Relaxed structures: K6CdTe4

In K6CdTe4, every Cd atom was replaced by Mg, Zn or Hg. Each began in the structure of K6CdTe4, and the atoms and the lattice relaxed within its symmetry.

K6CdTe4 (P63mc), relaxed in PBE (VASP):
{"group": "P6_3mc", "cell": {"a": 11.161, "c": 8.509}, "sites": [["Cd", "2b", "1/3", "2/3", 0.2613], ["K", "6c", 0.0512, 0.5256, 0.6416], ["K", "6c", 0.1496, 0.2993, 0.9638], ["Te", "2b", "1/3", "2/3", 0.918], ["Te", "6c", 0.1903, 0.3807, 0.3656]]}

K6ZnTe4 (P63mc), held on the lattice of K6CdTe4, relaxed in PBE (VASP):
{"group": "P6_3mc", "cell": {"a": 11.161, "c": 8.509}, "sites": [["K", "6c", 0.0496, 0.5248, 0.6446], ["K", "6c", 0.1497, 0.2993, 0.961], ["Te", "2b", "1/3", "2/3", 0.9342], ["Te", "6c", 0.1967, 0.3935, 0.3608], ["Zn", "2b", "1/3", "2/3", 0.2591]]}
